Crystal record: IrPd (I41/amd)

IrPd was modelled from IrNi (I41/amd) by replacing Ni by Pd.

r2SCAN: meta-GGA DFT (our DFT code), gave the structure
HSE06: hybrid DFT (our DFT code), relaxed for itself
PBEsol: plane-wave DFT (our DFT code), relaxed for itself

Computing times, on virtual CPUs of a shared AMD EPYC server
Method | k-points | One run
r2SCAN (our DFT code) | 13×13×13 | 48 s on 1 CPU
r2SCAN (VASP) | 13×13×13 | not given
PBEsol (our DFT code) | 13×13×13 | 30 s on 1 CPU
r2SCAN (our DFT code, second run) | 13×13×13 | 29 s on 1 CPU
r2SCAN-L (VASP) | 13×13×13 | not given
HSE06 (our DFT code) | 11×11×11 | 32 s on 8 CPUs
HISS (our DFT code) | 11×11×11 | 36 s on 8 CPUs
RPA@r2SCAN (VASP) | n/a | not given
PBEsol+DMFT (w2dynamics) | 16×16×16 | not given
One run is the wall time to compute the 4-atom cell from scratch, at fixed geometry with those k-points, plus any analysis of its bands, orbitals and charges, which differs between methods. The RPA's time for a cell covers about twenty starts of its program, on the primitive cell and several k-meshes, which count as one run. DMFT's k-points and times are for primitive cells, which can have fewer atoms, and one run covers its bands and all the iterations of its loop.

HSE06 tends to make a metal's bands too wide and its moments too large, so a GGA is often nearer to measurement. The density of states is a broadened average over interpolated bands, and can be 20% or more from the value at the Fermi level itself.

Property | Method and value
Formation energy (eV/atom) | r2SCAN gives 0.140, HSE06 gives 0.155, PBEsol gives 0.120
Volume per atom (Å³) | r2SCAN gives 14.41, HSE06 gives 14.21, PBEsol gives 14.18
Bulk modulus (GPa) | r2SCAN gives 283, HSE06 gives 292, PBEsol gives 298
Density of states at E_F (states/eV per atom) | r2SCAN gives 1.06, HSE06 gives 0.80, PBEsol gives 1.09
Shear modulus (GPa) | r2SCAN gives 123, HSE06 gives 124, PBEsol gives 133
Debye temperature from elasticity (K) | r2SCAN gives 366, HSE06 gives 367, PBEsol gives 379

It has no band gap in r2SCAN, and the states at the Fermi level are mainly Ir d and Pd d. It has none in HSE06 or HISS either. The machine-learned potential SevenNet-0 disagrees on the shear modulus, giving 52 GPa. Dynamical mean-field theory (PBEsol+DMFT in w2dynamics; U = 5.1 eV and J = 0.7 eV on Pd d) describes the paramagnet at 600 K. Such results depend on U and J. The paramagnet is a Fermi liquid. It has a mass enhancement of 1.0 and no large unscreened d moment.

A sample of this composition has been made, with a cell that fits Fm-3m (quoted by Authors illegible in source (2011), vol. 52, no. 4, pp. 836-839).

At 0 K, PBEsol finds no imaginary vibration at the zone centre. In r2SCAN it is unstable against its elements. The RPA's numerical error is about 5 meV per atom in a crystal with a clear gap and 15 in one without, or at times three times that, so it doesn't resolve smaller differences. In RPA@r2SCAN (VASP), at the r2SCAN geometry, this crystal's formation energy from the elements is 0.105 eV/atom.

The crystal is tetragonal (I41/amd). Its primitive cell in extended XYZ format, in Å:
4
Lattice="-1.9337 1.9337 3.8526 1.9337 -1.9337 3.8526 1.9337 1.9337 -3.8526" pbc="T T T"
Pd 1.934 0 1.926
Pd 0 0 3.853
Ir 0 0 0
Ir 0 1.934 1.926